Relaxed structures: Ti4IrNi3

In Ti4IrNi3, every Ti atom was replaced by V or Hf. Each began in the structure of Ti4IrNi3, and the atoms and the lattice relaxed within its symmetry.

Hf4IrNi3 (R-3m), unstable to distortion according to a learned potential, relaxed in PBEsol:
{"group": "R-3m", "cell": {"a": 4.482, "c": 21.976}, "sites": [["Hf", "6c", 0, 0, 0.1226], ["Hf", "6c", 0, 0, 0.3726], ["Ir", "3b", 0, 0, 0.5], ["Ni", "3a", 0, 0, 0], ["Ni", "6c", 0, 0, 0.2488]]}

Hf4IrNi3 (R-3m), held on the lattice of Ti4IrNi3, relaxed in r2SCAN:
{"group": "R-3m", "cell": {"a": 4.261, "c": 20.973}, "sites": [["Hf", "6c", 0, 0, 0.1202], ["Hf", "6c", 0, 0, 0.3706], ["Ir", "3b", 0, 0, 0.5], ["Ni", "3a", 0, 0, 0], ["Ni", "6c", 0, 0, 0.245]]}

Hf4IrNi3 (R-3m), held on the lattice of Ti4IrNi3, relaxed in PBEsol:
{"group": "R-3m", "cell": {"a": 4.236, "c": 20.837}, "sites": [["Hf", "6c", 0, 0, 0.1201], ["Hf", "6c", 0, 0, 0.3705], ["Ir", "3b", 0, 0, 0.5], ["Ni", "3a", 0, 0, 0], ["Ni", "6c", 0, 0, 0.2448]]}
